ZnMn2O4 (Fddd)

The starting structure is Materials Project mp-18751.

Method
VASP relaxed the atoms and the lattice in PBE+U, with PBE PAW potentials (O, Mn_pv, Zn), a 520 eV cutoff, Gaussian smearing of 0.05 eV, U = 3.9 eV on Mn d and 5×5×5 k-points along the computed cell's own vectors. r2SCAN was run once at that geometry, with no U, from the same starting spins. The spins are collinear and spin–orbit coupling is left out, so no moment has an orbital part. An atom's moment is the part within a sphere round it, so the atoms' moments needn't add up to the cell's. In a test, such moments on V to Ni lay typically 0.2 to 0.4 μB from measured ordered moments. In a test, a search of spin orders like the one below ended with antiparallel spins for three in four known antiferromagnets, and with parallel ones for seven in eight ferromagnets.

Computing times, on virtual CPUs of a shared server
Method | k-points | Work | Runs | Total CPU time
PBE+U (VASP) | 5×5×5 | 1 cell of 14 atoms, relaxed | 7 | 2.8 h
r2SCAN (VASP) | 5×5×5 | 1 cell of 14 atoms, fixed geometry | 1 | 30 min
A total includes any relaxation, mostly from another method's geometry, and further runs for band edges, spin states, other properties or references, whose cells and meshes can differ.

The relaxed crystal lies within 0.1 Å of the higher symmetry I41/amd. In a test of crystals so near a higher symmetry, about one in twenty had stopped over 1 meV per atom short of its minimum. The PBE+U formation energy is against the pure elements, each relaxed by the same method but with no U on Mn. It includes the fitted corrections of Wang et al. (2021) that the Materials Project uses: −0.687 eV for each O and −1.668 eV for each Mn. In a test on known compounds, such values lay typically 0.05 eV per atom from measured enthalpies, and over 0.18 in one case of ten. It doesn't show whether the crystal is stable against other compounds.

Structure
The crystal is orthorhombic (Fddd). Its 14-atom cell in fractional coordinates:
a, b, c = 6.246, 6.246, 6.224 Å; α, β, γ = 124.49°, 124.49°, 82.62°
O 0.654 0.8795 0.773
O 0.119 0.8936 0.773
O 0.1205 0.346 0.227
O 0.096 0.3705 0.727
O 0.6436 0.369 0.273
O 0.631 0.3564 0.727
O 0.1064 0.881 0.227
O 0.6295 0.904 0.273
Mn 0.875 0.125 0.75
Mn 0.875 0.625 0.75
Mn 0.875 0.125 0.25
Mn 0.375 0.125 0.25
Zn 0.25 0.75 0.5
Zn 0.5 0.5 0

Spin moments in μB, in the same order of atoms:
PBE+U: 0.04 0.04 −0.04 0.04 −0.04 0.04 −0.04 −0.04 3.85 3.85 −3.85 −3.85 0.00 0.00
r2SCAN: 0.05 0.05 −0.05 0.05 −0.05 0.05 −0.05 −0.05 3.71 3.71 −3.71 −3.71 0.00 0.00

Results
Net spin moment of the 14-atom cell: PBE+U gives 0.00 μB, r2SCAN gives 0.00 μB
Formation energy: PBE+U gives −1.982 eV/atom
Volume: PBE+U gives 11.30 Å³ per atom

In PBE+U the state given has antiparallel spins that cancel, and a gap at the computed k-points. Its spins started with sizes of 5 μB on Mn. The crystal was first relaxed from a start with parallel spins, and two other patterns of signs were then tried at that geometry. The lower lay 34 meV per atom of Mn below the first state, so it was relaxed in its turn and is the one given. The first had parallel spins, with a net moment of 16.00 μB for this cell. An order that wasn't tried may lie lower. The relaxation kept the symmetry of the atoms and their starting spins. Any distortions of under 0.02 Å were then averaged out. The crystal started in the space group I41/amd and ended in Fddd. That change may belong to this one state at 0 K, and need not be seen in a sample.